Relaxed structures: In2GaAlO6

One point defect at a time was put into In2GaAlO6: Ga-on-In antisite; Li interstitial. The perfect cell has 30 atoms. Its lattice was held, and the atoms relaxed.

A neutral Li interstitial in In2GaAlO6 (P-6m2), 30-atom cell, relaxed in PBEsol:
{"group": "P31m", "cell": {"a": 5.701, "c": 11.973}, "sites": [["Al", "1a", 0, 0, 0.001], ["Al", "2b", "1/3", "2/3", 0.9985], ["Ga", "3c", 0, 0.6462, 0.5083], ["In", "3c", 0, 0.332, 0.7583], ["In", "3c", 0, 0.3417, 0.2396], ["Li", "1a", 0, 0, 0.3909], ["O", "1a", 0, 0, 0.1562], ["O", "1a", 0, 0, 0.8456], ["O", "2b", "1/3", "2/3", 0.1539], ["O", "2b", "1/3", "2/3", 0.8453], ["O", "3c", 0, 0.3162, 0.4989], ["O", "3c", 0, 0.3334, 0.0007], ["O", "3c", 0, 0.6612, 0.6689], ["O", "3c", 0, 0.6761, 0.335]]}
